Relaxed structures: La3InN

The amount of C in La3InN was varied, by putting it in place of one N atom in cells of 40 and 20 atoms. In each cell the atoms and the lattice relaxed.

C substituting for N in La3InN (Pm-3m), 12.5% C, relaxed in r2SCAN (VASP):
{"group": "Pm-3m", "cell": {"a": 10.305}, "sites": [["C", "1a", 0, 0, 0], ["In", "8g", 0.2509, 0.2509, 0.2509], ["La", "6e", 0, 0, 0.251], ["La", "6f", 0.2501, 0.5, 0.5], ["La", "12h", 0, 0.2501, 0.5], ["N", "1b", 0.5, 0.5, 0.5], ["N", "3c", 0, 0.5, 0.5], ["N", "3d", 0, 0, 0.5]]}

C substituting for N in La3InN (Pm-3m), 12.5% C, relaxed in PBEsol (Quantum ESPRESSO):
{"group": "Pm-3m", "cell": {"a": 10.164}, "sites": [["C", "1a", 0, 0, 0], ["In", "8g", 0.2508, 0.2508, 0.2508], ["La", "6e", 0, 0, 0.2514], ["La", "6f", 0.25, 0.5, 0.5], ["La", "12h", 0, 0.2502, 0.5], ["N", "1b", 0.5, 0.5, 0.5], ["N", "3c", 0, 0.5, 0.5], ["N", "3d", 0, 0, 0.5]]}

C substituting for N in La3InN (Pm-3m), 25% C, relaxed in r2SCAN (VASP):
{"group": "Im-3m", "cell": {"a": 10.328}, "sites": [["C", "2a", 0, 0, 0], ["In", "8c", 0.25, 0.25, 0.25], ["La", "12d", 0, 0.25, 0.5], ["La", "12e", 0, 0, 0.2507], ["N", "6b", 0, 0, 0.5]]}

C substituting for N in La3InN (Pm-3m), 25% C, relaxed in PBEsol (Quantum ESPRESSO):
{"group": "Im-3m", "cell": {"a": 10.191}, "sites": [["C", "2a", 0, 0, 0], ["In", "8c", 0.25, 0.25, 0.25], ["La", "12d", 0, 0.25, 0.5], ["La", "12e", 0, 0, 0.2511], ["N", "6b", 0, 0, 0.5]]}
